Relaxed structures: Sn3Sb2Se3Te3

In Sn3Sb2Se3Te3, every Sb atom was replaced by Sc, As, In or Bi. Each began in the structure of Sn3Sb2Se3Te3, and the atoms and the lattice relaxed within its symmetry.

Sn3Sb2Se3Te3 (C2/m), unstable to distortion according to a learned potential, relaxed in PBEsol (VASP):
{"group": "C2/m", "cell": {"a": 13.518, "b": 5.973, "c": 8.378, "beta": 109.64}, "sites": [["Sb", "4i", 0.1634, 0.5, 0.8363], ["Se", "2d", 0, 0.5, 0.5], ["Se", "4i", 0.1719, 0, 0.8292], ["Sn", "2c", 0, 0, 0.5], ["Sn", "4i", 0.1764, 0.5, 0.3411], ["Te", "2b", 0, 0.5, 0], ["Te", "4i", 0.1562, 0, 0.3052]]}

Sn3Sc2Se3Te3 (C2/m), unstable to distortion according to a learned potential, relaxed in PBEsol (VASP):
{"group": "C2/m", "cell": {"a": 13.147, "b": 5.905, "c": 8.248, "beta": 109.87}, "sites": [["Sc", "4i", 0.1624, 0.5, 0.845], ["Se", "2d", 0, 0.5, 0.5], ["Se", "4i", 0.1764, 0, 0.843], ["Sn", "2c", 0, 0, 0.5], ["Sn", "4i", 0.1782, 0.5, 0.3467], ["Te", "2b", 0, 0.5, 0], ["Te", "4i", 0.1604, 0, 0.2871]]}

Sn3As2Se3Te3 (C2/m), unstable to distortion according to a learned potential, relaxed in PBEsol (VASP):
{"group": "C2/m", "cell": {"a": 13.095, "b": 5.906, "c": 8.061, "beta": 109.96}, "sites": [["As", "4i", 0.166, 0.5, 0.8467], ["Se", "2d", 0, 0.5, 0.5], ["Se", "4i", 0.1763, 0, 0.8449], ["Sn", "2c", 0, 0, 0.5], ["Sn", "4i", 0.1784, 0.5, 0.3472], ["Te", "2b", 0, 0.5, 0], ["Te", "4i", 0.154, 0, 0.2854]]}

Sn3In2Se3Te3 (C2/m), unstable to distortion according to a learned potential, relaxed in PBEsol (VASP):
{"group": "C2/m", "cell": {"a": 13.438, "b": 5.955, "c": 8.267, "beta": 110.0}, "sites": [["In", "4i", 0.1632, 0.5, 0.8389], ["Se", "2d", 0, 0.5, 0.5], ["Se", "4i", 0.1762, 0, 0.8264], ["Sn", "2c", 0, 0, 0.5], ["Sn", "4i", 0.1772, 0.5, 0.3449], ["Te", "2b", 0, 0.5, 0], ["Te", "4i", 0.1548, 0, 0.2966]]}

Sn3Bi2Se3Te3 (C2/m), unstable to distortion according to a learned potential, relaxed in PBEsol (VASP):
{"group": "C2/m", "cell": {"a": 13.685, "b": 6.034, "c": 8.538, "beta": 109.85}, "sites": [["Bi", "4i", 0.1649, 0.5, 0.8369], ["Se", "2d", 0, 0.5, 0.5], ["Se", "4i", 0.1736, 0, 0.8231], ["Sn", "2c", 0, 0, 0.5], ["Sn", "4i", 0.173, 0.5, 0.3397], ["Te", "2b", 0, 0.5, 0], ["Te", "4i", 0.1573, 0, 0.314]]}

Sn3As2Se3Te3 (C2/m), held on the lattice of Sn3Sb2Se3Te3, relaxed in r2SCAN (VASP):
{"group": "C2/m", "cell": {"a": 13.674, "b": 6.037, "c": 8.485, "beta": 109.32}, "sites": [["As", "4i", 0.1765, 0.5, 0.874], ["Se", "2d", 0, 0.5, 0.5], ["Se", "4i", 0.1893, 0, 0.8502], ["Sn", "2c", 0, 0, 0.5], ["Sn", "4i", 0.1638, 0.5, 0.3449], ["Te", "2b", 0, 0.5, 0], ["Te", "4i", 0.1631, 0, 0.3109]]}

Sn3As2Se3Te3 (C2/m), held on the lattice of Sn3Sb2Se3Te3, relaxed in PBEsol (VASP):
{"group": "C2/m", "cell": {"a": 13.518, "b": 5.973, "c": 8.378, "beta": 109.64}, "sites": [["As", "4i", 0.1729, 0.5, 0.8623], ["Se", "2d", 0, 0.5, 0.5], ["Se", "4i", 0.1858, 0, 0.848], ["Sn", "2c", 0, 0, 0.5], ["Sn", "4i", 0.1693, 0.5, 0.3447], ["Te", "2b", 0, 0.5, 0], ["Te", "4i", 0.1614, 0, 0.3015]]}
